Crystal record: Pb2Sn2SeS2Te (Pmmm)

Pb2Sn2SeS2Te was built from Pb2Sn2Se3Te (Pmmm; itself made from PbSe by substitution) by replacing 66.7% of the Se by S in an ordered pattern.

How was it computed?
We optimised the atoms and lattice with plane-wave r2SCAN in our DFT code, keeping the symmetry. For comparison we relaxed it with the hybrid HSE06 (our DFT code), PBEsol (our DFT code) and the machine-learned potential MACE-MPA-0.

Computing times, on virtual CPUs of a shared AMD EPYC server
Method | k-points | One run
r2SCAN (our DFT code) | 6×4×3 | 53 s on 1 CPU
PBEsol (our DFT code) | 6×4×3 | 28 s on 1 CPU
mBEEF (VASP) | 6×4×3 | not given
HSE06 (our DFT code) | 4×3×2 | 67 s on 1 CPU
MACE-MPA-0 | n/a | under 1 s on 1 CPU
One run is the wall time to compute the 8-atom cell from scratch, at fixed geometry with those k-points, plus any analysis of its bands, orbitals and charges, which differs between methods. Semilocal runs correct the energies, forces and stresses of HSE06 (our DFT code) for a coarse k-mesh, and a single run's time leaves them out.

A machine-learned potential finds that this structure, once disturbed, distorts and gains at least 20 meV per atom. The formation energy's elemental references include the S8 molecule.

Where are the atoms?
The crystal is orthorhombic (Pmmm). Its primitive cell in fractional coordinates:
a, b, c = 4.293, 6.157, 8.578 Å; α, β, γ = 90°, 90°, 90°
Se 0 0.5 0
S 0.5 0 0.2481
S 0.5 0 0.7519
Sn 0.5 0.5 0.7621
Sn 0.5 0.5 0.2379
Te 0 0.5 0.5
Pb 0 0 0
Pb 0 0 0.5

Sn has 2 S at 3.08, 2 Se at 2.96 and 2 Te at 3.11 Å.

What does the calculation predict?
Formation energy (eV/atom): r2SCAN gives −0.464, HSE06 gives −0.402, PBEsol gives −0.421, MACE-MPA-0 gives −0.417
Volume per atom (Å³): r2SCAN gives 28.34, HSE06 gives 28.30, PBEsol gives 27.32, MACE-MPA-0 gives 29.05

It has no band gap in r2SCAN. It has none in HSE06 either.

What is known of its stability?
The polar vibrations of monochalcogenides of Ge, Sn or Pb are sensitive to the pseudopotential, the basis and, with a narrow gap or none, the k-mesh. Under one functional, two programs can differ on them by tens of cm⁻¹, and even on whether the cell is stable, so a difference between methods needn't come from the functional. At 0 K, r2SCAN finds it unstable, with imaginary vibration at the zone centre (down to 142i cm⁻¹).